Computed properties of ZrSc2Ti3Sn3 (Amm2)

ZrSc2Ti3Sn3 was modelled from ZrTiSn (P-62m) by replacing 66.7% of the Zr by Hf in an ordered pattern, then replacing Hf by Sc.

Our DFT code relaxed the cell in r2SCAN, with our DFT code's soft PAW datasets, plane waves to 500 eV, Gaussian smearing of 0.1 eV. A copy was also relaxed with the hybrid HSE06 (our DFT code), PBEsol (our DFT code) and the machine-learned potential PET-MAD-S 1.6.

Computing times, on virtual CPUs of a shared AMD EPYC server
Method | k-points | One run
r2SCAN (our DFT code) | 5×5×8 | 89 s on 1 CPU
PBEsol (our DFT code) | 5×5×8 | 57 s on 1 CPU
r2SCAN+SOC (our DFT code) | 5×5×8 | 98 s on 2 CPUs
HSE06 (our DFT code) | 5×5×8 | 78 s on 6 CPUs
HISS (our DFT code) | 5×5×8 | 81 s on 6 CPUs
PET-MAD-S 1.6 | n/a | under 1 s on 1 CPU
One run is the wall time to compute the 9-atom cell from scratch, at fixed geometry with those k-points, plus any analysis of its bands, orbitals and charges, which differs between methods.

HSE06 tends to make a metal's bands too wide and its moments too large, so a GGA is often nearer to measurement. The density of states is a broadened average over interpolated bands, and can be 20% or more from the value at the Fermi level itself.

Property | r2SCAN | HSE06 | PBEsol | PET-MAD-S 1.6
Formation energy (eV/atom) | −0.476 | −0.464 | −0.478 | −0.462
Volume per atom (Å³) | 21.17 | 21.17 | 20.52 | 21.43
Bulk modulus (GPa) | 98 | n/a | 101 | 90
Density of states at E_F (states/eV per atom) | 1.09 | 0.76 | 1.15 | n/a
Shear modulus (GPa) | 45 | n/a | 46 | 46
Debye temperature from elasticity (K) | 330 | n/a | 332 | 334
Highest phonon at Γ (cm⁻¹) | n/a | n/a | 266 | 282

It has no band gap in r2SCAN, and the states at the Fermi level are mainly Ti d and Sc d. It has none in HSE06 or HISS either. Local-orbital optB88-vdW in the program CP2K disagrees on the formation energy, giving −0.325 eV/atom.

At 0 K, PBEsol finds no imaginary vibration at the zone centre.

The crystal is orthorhombic (Amm2). Its primitive cell in extended XYZ format, in Å:
9
Lattice="7.4876 0.0207 0 -3.7259 6.4948 0 0 0 3.9115" pbc="T T T"
Ti -0.891 1.668 1.956
Ti 1.89 0.063 1.956
Ti 2.784 4.822 1.956
Sc -2.218 3.881 0
Sc 4.469 0.02 0
Zr 1.5 2.597 0
Sn 3.737 6.473 0
Sn 3.773 2.18 1.956
Sn 0.002 4.358 1.956